Relaxed structures: TlHCl2

Sheets with different numbers of (001) layers were taken from layered TlHCl2, stacked as in the bulk. Indices refer to the conventional cell of the ordered crystal (P21/m). Each sheet stands free in vacuum, and its atoms and in-plane lattice relaxed.

TlHCl2 (P21/m), relaxed in SCAN+rVV10 (VASP):
{"group": "P2_1/m", "cell": {"a": 4.758, "b": 4.476, "c": 9.308, "beta": 98.21}, "sites": [["Cl", "2e", 0.2557, 0.25, 0.0521], ["Cl", "2e", 0.267, 0.75, 0.6484], ["H", "2e", 0.4889, 0.25, 0.1472], ["Tl", "2e", 0.1877, 0.75, 0.3194]]}

A sheet of TlHCl2 (P21/m), 1 layer, relaxed in r2SCAN+rVV10 (our DFT code) (doubtful):
8
Lattice="4.316 0 0 0 4.5114 0 0 0 21.4035" pbc="T T F"
Cl 1.441 1.128 6.335
H 2.093 1.128 7.475
Tl 0.402 3.384 8.857
Cl 2.63 1.128 9.5
Cl 0.46 3.384 11.904
Tl 2.688 1.128 12.546
H 0.996 3.384 13.928
Cl 1.649 3.384 15.068

A sheet of TlHCl2 (P21/m), 1 layer, relaxed in rVV10 (our DFT code):
8
Lattice="4.4614 0 0 0 4.5071 0 0 0 21.4035" pbc="T T F"
Cl 1.337 1.127 6.292
H 2.086 1.127 7.381
Tl 0.427 3.38 8.891
Cl 2.733 1.127 9.415
Cl 0.461 3.38 11.989
Tl 2.766 1.127 12.513
H 1.108 3.38 14.022
Cl 1.857 3.38 15.111

A sheet of TlHCl2 (P21/m), 1 layer, relaxed in SCAN+rVV10 (VASP):
8
Lattice="4.29 0 0 0 4.5026 0 0 0 21.4035" pbc="T T F"
Cl 1.461 1.126 6.321
H 2.097 1.126 7.462
Tl 0.397 3.377 8.852
Cl 2.612 1.126 9.508
Cl 0.459 3.377 11.895
Tl 2.674 1.126 12.552
H 0.974 3.377 13.941
Cl 1.61 3.377 15.083

A sheet of TlHCl2 (P21/m), 2 layers, relaxed in r2SCAN+rVV10 (our DFT code):
16
Lattice="4.3579 0 0 0 4.5425 0 0 0 30.8501" pbc="T T F"
Cl 1.593 1.136 5.879
H 2.299 1.136 6.987
Tl 0.663 3.407 8.424
Cl 2.914 1.136 8.997
Cl 0.703 3.407 11.474
Tl 2.97 1.136 12.041
H 1.346 3.407 13.474
Cl 2.147 3.407 14.518
Cl 4.092 1.136 16.332
H 0.536 1.136 17.376
Tl 3.27 3.407 18.809
Cl 1.178 1.136 19.376
Cl 3.325 3.407 21.853
Tl 1.219 1.136 22.427
H 3.941 3.407 23.864
Cl 0.288 3.407 24.971

A sheet of TlHCl2 (P21/m), 2 layers, relaxed in rVV10 (our DFT code):
16
Lattice="4.536 0 0 0 4.5053 0 0 0 30.8501" pbc="T T F"
Cl 1.563 1.126 5.982
H 2.335 1.126 7.056
Tl 0.677 3.379 8.587
Cl 3.025 1.126 9.065
Cl 0.64 3.379 11.689
Tl 3.008 1.126 12.161
H 1.33 3.379 13.692
Cl 2.21 3.379 14.685
Cl 4.284 1.126 16.165
H 0.628 1.126 17.158
Tl 3.487 3.379 18.689
Cl 1.318 1.126 19.161
Cl 3.47 3.379 21.785
Tl 1.282 1.126 22.263
H 4.159 3.379 23.794
Cl 0.395 3.379 24.868

A sheet of TlHCl2 (P21/m), 2 layers, relaxed in SCAN+rVV10 (VASP):
16
Lattice="4.3413 0 0 0 4.5436 0 0 0 30.8501" pbc="T T F"
Cl 1.603 1.136 5.88
H 2.309 1.136 6.979
Tl 0.677 3.408 8.441
Cl 2.923 1.136 9.001
Cl 0.684 3.408 11.48
Tl 2.946 1.136 12.031
H 1.333 3.408 13.497
Cl 2.141 3.408 14.527
Cl 4.075 1.136 16.323
H 0.542 1.136 17.353
Tl 3.269 3.408 18.819
Cl 1.191 1.136 19.37
Cl 3.292 3.408 21.849
Tl 1.197 1.136 22.409
H 3.907 3.408 23.872
Cl 0.272 3.408 24.97

A sheet of TlHCl2 (P21/m), 3 layers, relaxed in r2SCAN+rVV10 (our DFT code) (doubtful):
24
Lattice="4.3905 0 0 0 4.5601 0 0 0 40.2967" pbc="T T F"
Cl 1.722 1.14 5.655
H 2.443 1.14 6.754
Tl 0.815 3.42 8.191
Cl 3.09 1.14 8.744
Cl 0.829 3.42 11.238
Tl 3.121 1.14 11.784
H 1.495 3.42 13.218
Cl 2.328 3.42 14.24
Cl 4.311 1.14 15.901
H 0.768 1.14 16.91
Tl 3.559 3.42 18.365
Cl 1.457 1.14 18.885
Cl 3.581 3.42 21.411
Tl 1.48 1.14 21.932
H 4.27 3.42 23.387
Cl 0.727 3.42 24.395
Cl 2.711 1.14 26.057
H 3.543 1.14 27.078
Tl 1.917 3.42 28.512
Cl 4.21 1.14 29.058
Cl 1.949 3.42 31.552
Tl 4.223 1.14 32.106
H 2.596 3.42 33.542
Cl 3.316 3.42 34.642

A sheet of TlHCl2 (P21/m), 3 layers, relaxed in rVV10 (our DFT code):
24
Lattice="4.5527 0 0 0 4.5016 0 0 0 40.2967" pbc="T T F"
Cl 1.758 1.125 5.623
H 2.536 1.125 6.693
Tl 0.871 3.376 8.233
Cl 3.228 1.125 8.702
Cl 0.83 3.376 11.334
Tl 3.206 1.125 11.797
H 1.527 3.376 13.341
Cl 2.409 3.376 14.332
Cl 4.484 1.125 15.835
H 0.823 1.125 16.816
Tl 3.714 3.376 18.375
Cl 1.535 1.125 18.818
Cl 3.689 3.376 21.479
Tl 1.51 1.125 21.922
H 4.401 3.376 23.481
Cl 0.741 3.376 24.462
Cl 2.815 1.125 25.965
H 3.697 1.125 26.956
Tl 2.019 3.376 28.499
Cl 4.394 1.125 28.962
Cl 1.996 3.376 31.595
Tl 4.354 1.125 32.064
H 2.688 3.376 33.604
Cl 3.466 3.376 34.674

A sheet of TlHCl2 (P21/m), 3 layers, relaxed in SCAN+rVV10 (VASP):
24
Lattice="4.3741 0 0 0 4.5496 0 0 0 40.2967" pbc="T T F"
Cl 1.732 1.137 5.63
H 2.436 1.137 6.733
Tl 0.795 3.412 8.185
Cl 3.061 1.137 8.739
Cl 0.831 3.412 11.23
Tl 3.12 1.137 11.773
H 1.502 3.412 13.224
Cl 2.336 3.412 14.235
Cl 4.3 1.137 15.897
H 0.762 1.137 16.907
Tl 3.518 3.412 18.363
Cl 1.425 1.137 18.893
Cl 3.595 3.412 21.403
Tl 1.502 1.137 21.934
H 4.258 3.412 23.39
Cl 0.719 3.412 24.4
Cl 2.684 1.137 26.062
H 3.517 1.137 27.073
Tl 1.9 3.412 28.524
Cl 4.189 1.137 29.067
Cl 1.959 3.412 31.557
Tl 4.224 1.137 32.112
H 2.584 3.412 33.564
Cl 3.287 3.412 34.666
